Relaxed structures: AlGa3S6

In AlGa3S6, every S atom was replaced by Se or Te. Each began in the structure of AlGa3S6, and the atoms and the lattice relaxed within its symmetry.

AlGa3S6 (P1), relaxed in HSE06 (our DFT code):
10
Lattice="5.6701 -3.2479 0.0235 5.6745 3.2554 0.0214 -3.6873 -0.0044 6.0193" pbc="T T T"
S 5.66 -0.599 0.661
S 9.372 -0.507 0.736
S 1.744 -0.589 0.802
Ga 5.666 -0.638 2.975
Ga 3.832 2.828 3.031
S 3.797 0.58 3.661
S 7.512 0.527 3.769
S -0.073 0.593 3.839
Al 1.972 -2.82 6.041
Ga 3.822 0.643 5.975

AlGa3S6 (P1), relaxed in PBEsol+D3(BJ) (GPAW):
10
Lattice="5.4627 -3.1514 -0.0042 5.4667 3.1582 -0.0094 -3.5831 -0.007 5.9495" pbc="T T T"
Al 5.461 -2.706 0.003
S 9.035 -0.645 0.643
S 5.3 -0.506 0.62
S 1.818 -0.487 0.781
Ga 5.434 -0.613 2.929
Ga 3.684 2.713 2.972
S 3.484 0.478 3.581
S 7.224 0.667 3.651
S 0.062 0.493 3.786
Ga 3.641 0.613 5.889

AlGa3S6 (P1), relaxed in B3LYP (our DFT code):
10
Lattice="5.7912 -3.3085 0.0296 5.796 3.3169 0.0257 -3.761 -0.0064 6.1046" pbc="T T T"
S 5.832 -0.646 0.675
S 1.719 -0.625 0.816
S 9.58 -0.456 0.761
Ga 5.795 -0.657 3.018
Ga 3.92 2.889 3.073
S 3.926 0.614 3.714
S 7.679 0.486 3.844
S -0.119 0.63 3.906
Al 2.016 -2.881 6.123
Ga 3.91 0.659 6.058

AlGa3Se6 (P1), relaxed in PBEsol (our DFT code):
10
Lattice="5.8102 -3.3432 0.0307 5.814 3.3498 0.025 -3.7734 -0.0075 6.2819" pbc="T T T"
Se 9.6 -0.706 0.743
Se 5.667 -0.549 0.679
Se 1.905 -0.566 0.888
Ga 5.819 -0.64 3.119
Ga 3.937 2.907 3.16
Se 3.763 0.538 3.811
Se 7.704 0.712 3.901
Se 0.026 0.572 4.052
Al 2.037 -2.911 6.31
Ga 3.938 0.641 6.25

AlGa3Se6 (P1), relaxed in r2SCAN (our DFT code):
10
Lattice="5.8946 -3.3827 0.0353 5.8985 3.3895 0.0339 -3.8212 -0.0036 6.3306" pbc="T T T"
Se 5.809 -0.583 0.699
Se 9.74 -0.636 0.779
Se 1.879 -0.589 0.874
Ga 5.907 -0.657 3.145
Ga 3.994 2.946 3.195
Se 3.882 0.57 3.856
Se 7.817 0.647 3.961
Se -0.017 0.596 4.065
Ga 4 0.664 6.303
Al 2.067 -2.94 6.361

AlGa3Se6 (P1), relaxed in PBEsol+D3(BJ) (GPAW):
10
Lattice="5.6914 -3.2877 0.0174 5.696 3.2957 0.0102 -3.7113 -0.0093 6.2257" pbc="T T T"
Se 9.411 -0.761 0.692
Se 5.481 -0.513 0.66
Se 1.925 -0.518 0.88
Ga 5.688 -0.626 3.088
Ga 3.855 2.848 3.114
Se 3.605 0.495 3.76
Se 7.542 0.775 3.829
Se 0.089 0.524 4.021
Al 1.985 -2.853 6.237
Ga 3.834 0.624 6.185

AlGa3Se6 (P1), relaxed in B3LYP (our DFT code):
10
Lattice="6.0713 -3.469 0.0448 6.0772 3.4792 0.0394 -3.9289 -0.0084 6.4346" pbc="T T T"
Se 6.055 -0.644 0.713
Se 10.043 -0.569 0.812
Se 1.851 -0.638 0.892
Ga 6.096 -0.684 3.199
Ga 4.119 3.035 3.252
Se 4.069 0.617 3.918
Se -0.079 0.645 4.146
Se 8.06 0.595 4.056
Ga 4.131 0.686 6.404
Al 2.13 -3.031 6.468

AlGa3Te6 (P1), relaxed in HSE06 (our DFT code):
10
Lattice="6.399 -3.6664 0.0553 6.4027 3.6729 0.0502 -4.1314 -0.0069 6.8672" pbc="T T T"
Te 6.289 -0.621 0.769
Te 10.571 -0.749 0.861
Te 2.055 -0.645 0.988
Ga 6.433 -0.695 3.43
Ga 4.337 3.2 3.469
Te 4.212 0.616 4.197
Te 8.499 0.749 4.303
Te -0.006 0.653 4.444
Al 2.256 -3.202 6.907
Ga 4.374 0.695 6.856

AlGa3Te6 (P1), relaxed in PBEsol (our DFT code):
10
Lattice="6.254 -3.5998 0.0482 6.2592 3.6087 0.0374 -4.0486 -0.013 6.8057" pbc="T T T"
Te 10.335 -0.844 0.812
Te 6.064 -0.577 0.75
Te 2.084 -0.615 1.007
Ga 6.281 -0.664 3.397
Ga 4.243 3.14 3.412
Te 4.026 0.575 4.145
Te 8.306 0.841 4.22
Te 0.05 0.623 4.438
Al 2.205 -3.153 6.827
Ga 4.266 0.657 6.788

AlGa3Te6 (P1), relaxed in PBEsol+D3(BJ) (GPAW):
10
Lattice="6.0985 -3.5258 0.0444 6.1046 3.5364 0.0324 -3.9517 -0.0147 6.7033" pbc="T T T"
Te 5.848 -0.547 0.74
Te 10.082 -0.902 0.766
Te 2.09 -0.574 1.016
Ga 4.145 3.076 3.34
Ga 6.119 -0.645 3.357
Te 3.856 0.545 4.08
Te 8.102 0.905 4.126
Te 0.11 0.577 4.393
Al 2.155 -3.089 6.706
Ga 4.149 0.637 6.692

AlGa3Te6 (P1), relaxed in B3LYP (our DFT code):
10
Lattice="6.5973 -3.7656 0.0621 6.6021 3.7739 0.0559 -4.2542 -0.0085 7.0035" pbc="T T T"
Te 6.553 -0.677 0.787
Te 10.907 -0.68 0.901
Te 2.037 -0.691 0.999
Ga 6.643 -0.729 3.498
Ga 4.476 3.293 3.546
Te 4.413 0.66 4.28
Te 8.768 0.691 4.418
Te -0.071 0.701 4.534
Al 2.325 -3.294 7.049
Ga 4.52 0.728 6.989

AlGa3Se6 (P1), held on the lattice of AlGa3S6, relaxed in HSE06 (our DFT code):
10
Lattice="5.671 -3.2489 0.024 5.6753 3.2563 0.0222 -3.6872 -0.0041 6.0185" pbc="T T T"
Al 5.671 -2.793 0.039
Se 5.468 -0.488 0.645
Se 9.374 -0.732 0.669
Se 1.926 -0.484 0.836
Ga 5.669 -0.626 3.02
Ga 3.84 2.802 3.04
Se 3.607 0.477 3.644
Se 7.52 0.747 3.702
Se 0.099 0.487 3.864
Ga 3.827 0.633 6.016

AlGa3Se6 (P1), held on the lattice of AlGa3S6, relaxed in PBEsol (our DFT code):
10
Lattice="5.5655 -3.1988 0.0132 5.5687 3.2043 0.0111 -3.6296 -0.0037 5.9793" pbc="T T T"
Al 5.571 -2.754 0.022
Se 9.198 -0.802 0.625
Se 5.307 -0.458 0.631
Se 1.944 -0.462 0.849
Ga 5.558 -0.605 2.995
Ga 3.764 2.759 2.996
Se 3.473 0.45 3.608
Se 7.376 0.811 3.639
Se 0.137 0.463 3.856
Ga 3.746 0.612 5.968

AlGa3Se6 (P1), held on the lattice of AlGa3S6, relaxed in r2SCAN (our DFT code):
10
Lattice="5.6305 -3.23 0.0162 5.6344 3.2367 0.0168 -3.6677 -0.0016 6.0205" pbc="T T T"
Al 5.633 -2.775 0.024
Se 5.42 -0.481 0.643
Se 9.306 -0.736 0.657
Se 1.919 -0.479 0.839
Ga 5.623 -0.623 3.01
Ga 3.811 2.784 3.027
Se 3.569 0.473 3.643
Se 7.463 0.75 3.689
Se 0.098 0.483 3.869
Ga 3.793 0.633 6.008

AlGa3Se6 (P1), held on the lattice of AlGa3S6, relaxed in PBEsol+D3(BJ) (GPAW):
10
Lattice="5.4626 -3.1511 -0.0051 5.4667 3.1582 -0.0104 -3.5841 -0.0072 5.9502" pbc="T T T"
Se 9.039 -0.84 0.56
Se 5.164 -0.447 0.613
Se 1.932 -0.43 0.864
Ga 3.691 2.717 2.938
Ga 5.444 -0.598 2.969
Se 3.35 0.43 3.57
Se 7.235 0.856 3.568
Se 0.159 0.431 3.864
Al 1.889 -2.717 5.931
Ga 3.651 0.599 5.922

AlGa3Se6 (P1), held on the lattice of AlGa3S6, relaxed in B3LYP (our DFT code):
10
Lattice="5.7929 -3.309 0.0297 5.7982 3.3181 0.0256 -3.7622 -0.0068 6.1035" pbc="T T T"
Al 5.791 -2.846 0.035
Se 9.584 -0.688 0.695
Se 5.629 -0.523 0.656
Se 1.91 -0.511 0.854
Ga 5.798 -0.648 3.06
Ga 3.931 2.857 3.084
Se 3.729 0.502 3.695
Se 7.687 0.711 3.773
Se 0.061 0.516 3.934
Ga 3.915 0.652 6.097
